AgNi5Sn2 (Pm)

AgNi5Sn2 was modelled from AgCu5Sn2 (Pm; itself made from Cu3Sn by substitution) by replacing Cu by Ni.

LDA: plane-wave DFT (VASP), gave the structure
MACE-MPA-0: machine-learned potential, relaxed for itself

Computing times, on virtual CPUs of a shared server
Method | k-points | One run
LDA (VASP) | 8×9×7 | 3.2 min on 6 CPUs
MACE-MPA-0 | n/a | 1 s on 1 CPU
One run is the wall time to compute the 8-atom cell from scratch, at fixed geometry with those k-points, plus any analysis of its bands, orbitals and charges, which differs between methods.

The density of states is a broadened average over interpolated bands, and can be 20% or more from the value at the Fermi level itself. The properties listed below are for a state with no moment on Ni.

{"space_group": "Pm (No. 6)", "abc_angstrom": [4.599, 4.25, 5.294], "angles": [90, 90.01, 90], "sites": [["Ni", "1b", 0.6824, 0.5, 0.9985], ["Ni", "1a", 0.8375, 0, 0.2469], ["Ni", "1b", 0.1509, 0.5, 0.2553], ["Ni", "1b", 0.1832, 0.5, 0.7536], ["Ni", "1a", 0.3176, 0, 0.4995], ["Ag", "1a", 0.8416, 0, 0.7468], ["Sn", "1b", 0.6521, 0.5, 0.4798], ["Sn", "1a", 0.3347, 0, 0.0195]]}

Method | Formation energy (eV/atom) | Volume per atom (Å³) | Bulk modulus (GPa) | Density of states at E_F (states/eV per atom)
LDA | −0.124 | 12.93 | n/a | 0.60
MACE-MPA-0 | −0.069 | 13.88 | 143 | n/a

It has no band gap in LDA, and the states at the Fermi level are mainly Ni d.

At 0 K, MACE-MPA-0 finds no imaginary vibration in a supercell of 64 atoms.